Relaxed structures: WMo3

A uniaxial stress strained WMo3 along [100]. Positive strain is tensile. Indices refer to the conventional cell of the ordered crystal (P2/m). On the cubic axes of the simpler crystal in which Mo and W aren't told apart, [100] is of the type <111>. The atoms and the rest of the lattice relaxed, so that the only stress is the imposed one.

WMo3 (P2/m), +1.5% uniaxial strain along [100], relaxed in PBEsol (Quantum ESPRESSO):
{"group": "P2/m", "cell": {"a": 2.753, "b": 4.415, "c": 5.172, "beta": 100.23}, "sites": [["Mo", "1a", 0, 0, 0], ["Mo", "2n", 0.2485, 0.5, 0.7501], ["W", "1g", 0.5, 0, 0.5]]}

WMo3 (P2/m), +3% uniaxial strain along [100], relaxed in PBEsol (Quantum ESPRESSO):
{"group": "P2/m", "cell": {"a": 2.794, "b": 4.395, "c": 5.154, "beta": 100.4}, "sites": [["Mo", "1a", 0, 0, 0], ["Mo", "2n", 0.2487, 0.5, 0.75], ["W", "1g", 0.5, 0, 0.5]]}

WMo3 (P2/m), +4.5% uniaxial strain along [100], relaxed in PBEsol (Quantum ESPRESSO):
{"group": "P2/m", "cell": {"a": 2.835, "b": 4.375, "c": 5.137, "beta": 100.55}, "sites": [["Mo", "1a", 0, 0, 0], ["Mo", "2n", 0.2489, 0.5, 0.75], ["W", "1g", 0.5, 0, 0.5]]}

WMo3 (P2/m), +4.5% uniaxial strain along [100], other dimensions held, relaxed in PBEsol (Quantum ESPRESSO):
{"group": "P2/m", "cell": {"a": 2.835, "b": 4.437, "c": 5.2, "beta": 100.48}, "sites": [["Mo", "1a", 0, 0, 0], ["Mo", "2n", 0.2489, 0.5, 0.7498], ["W", "1g", 0.5, 0, 0.5]]}
